Relaxed structures: InHBr

One point defect at a time was put into InHBr: In vacancy; Br interstitial; In interstitial. The perfect cell has 36 atoms. Its lattice was held, and the atoms relaxed.

InHBr (started in C2/m), relaxed in r2SCAN (our DFT code) (doubtful: it relaxed to a cell whose proportions differ from the given one's by over 8%):
{"group": "P-1", "cell": {"a": 4.465, "b": 4.703, "c": 9.951, "alpha": 103.65, "beta": 102.96, "gamma": 90.0}, "sites": [["Br", "2i", 0.3137, 0.3137, 0.6275], ["H", "2i", 0.0194, 0.5203, 0.0395], ["In", "2i", 0.1568, 0.1568, 0.3135]]}

InHBr (started in C2/m), relaxed in AM05 (SIESTA):
{"group": "P-1", "cell": {"a": 4.47, "b": 4.642, "c": 9.641, "alpha": 103.92, "beta": 103.4, "gamma": 90.0}, "sites": [["Br", "2i", 0.3212, 0.3209, 0.6422], ["H", "2i", 0.0221, 0.5196, 0.0437], ["In", "2i", 0.156, 0.1561, 0.3122]]}

A neutral In interstitial in InHBr (C2/m), 36-atom cell, relaxed in PBEsol (our DFT code):
{"group": "P-1", "cell": {"a": 10.248, "b": 10.999, "c": 10.999, "alpha": 106.8, "beta": 93.63, "gamma": 116.45}, "sites": [["Br", "2i", 0.1464, 0.3731, 0.6847], ["Br", "2i", 0.1537, 0.7068, 0.0828], ["Br", "2i", 0.1794, 0.0472, 0.4396], ["Br", "2i", 0.3038, 0.7492, 0.4534], ["Br", "2i", 0.3164, 0.4287, 0.0869], ["Br", "2i", 0.377, 0.1588, 0.7853], ["H", "2i", 0.2463, 0.0343, 0.0745], ["H", "2i", 0.2495, 0.2837, 0.3491], ["H", "2i", 0.2635, 0.1107, 0.079], ["H", "2i", 0.2637, 0.3386, 0.3148], ["H", "2i", 0.2936, 0.8201, 0.8486], ["H", "2i", 0.3095, 0.8863, 0.8297], ["In", "1g", 0, 0.5, 0.5], ["In", "2i", 0.0614, 0.4769, 0.1997], ["In", "2i", 0.0655, 0.8453, 0.5898], ["In", "2i", 0.0704, 0.1631, 0.827], ["In", "2i", 0.4087, 0.9676, 0.3141], ["In", "2i", 0.4112, 0.6419, 0.9514], ["In", "2i", 0.4448, 0.347, 0.6264]]}
